Relaxed structures: AuAgCl6

Hydrostatic pressure was applied to AuAgCl6. The atoms and the lattice relaxed at each pressure.

AuAgCl6 (P312), at 0.5 GPa, relaxed in HSE06 (VASP):
{"group": "P312", "cell": {"a": 6.193, "c": 5.866}, "sites": [["Ag", "1a", 0, 0, 0], ["Au", "1d", "1/3", "2/3", 0.5], ["Cl", "6l", 0.0204, 0.3622, 0.2715]]}

AuAgCl6 (P312), at 0.5 GPa, relaxed in PBEsol (VASP):
{"group": "P312", "cell": {"a": 5.993, "c": 5.745}, "sites": [["Ag", "1a", 0, 0, 0], ["Au", "1d", "1/3", "2/3", 0.5], ["Cl", "6l", 0.0061, 0.3471, 0.2621]]}

AuAgCl6 (P312), at 0.5 GPa, relaxed in r2SCAN (VASP):
{"group": "P312", "cell": {"a": 6.078, "c": 5.81}, "sites": [["Ag", "1a", 0, 0, 0], ["Au", "1d", "1/3", "2/3", 0.5], ["Cl", "6l", 0.0103, 0.3508, 0.2642]]}

AuAgCl6 (P312), at 1 GPa, relaxed in HSE06 (VASP):
{"group": "P312", "cell": {"a": 6.147, "c": 5.841}, "sites": [["Ag", "1a", 0, 0, 0], ["Au", "1d", "1/3", "2/3", 0.5], ["Cl", "6l", 0.0177, 0.3609, 0.2706]]}

AuAgCl6 (P312), at 1 GPa, relaxed in PBEsol (VASP):
{"group": "P312", "cell": {"a": 5.963, "c": 5.73}, "sites": [["Ag", "1a", 0, 0, 0], ["Au", "1d", "1/3", "2/3", 0.5], ["Cl", "6l", 0.0039, 0.3467, 0.2617]]}

AuAgCl6 (P312), at 1 GPa, relaxed in r2SCAN (VASP):
{"group": "P312", "cell": {"a": 6.048, "c": 5.791}, "sites": [["Ag", "1a", 0, 0, 0], ["Au", "1d", "1/3", "2/3", 0.5], ["Cl", "6l", 0.0083, 0.3502, 0.2637]]}

AuAgCl6 (P312), at 1.5 GPa, relaxed in HSE06 (VASP):
{"group": "P312", "cell": {"a": 6.107, "c": 5.818}, "sites": [["Ag", "1a", 0, 0, 0], ["Au", "1d", "1/3", "2/3", 0.5], ["Cl", "6l", 0.0153, 0.3599, 0.2699]]}

AuAgCl6 (P312), at 1.5 GPa, relaxed in PBEsol (VASP):
{"group": "P312", "cell": {"a": 5.935, "c": 5.714}, "sites": [["Ag", "1a", 0, 0, 0], ["Au", "1d", "1/3", "2/3", 0.5], ["Cl", "6l", 0.0018, 0.3463, 0.2612]]}

AuAgCl6 (P312), at 1.5 GPa, relaxed in r2SCAN (VASP):
{"group": "P312", "cell": {"a": 6.02, "c": 5.773}, "sites": [["Ag", "1a", 0, 0, 0], ["Au", "1d", "1/3", "2/3", 0.5], ["Cl", "6l", 0.0064, 0.3497, 0.2632]]}
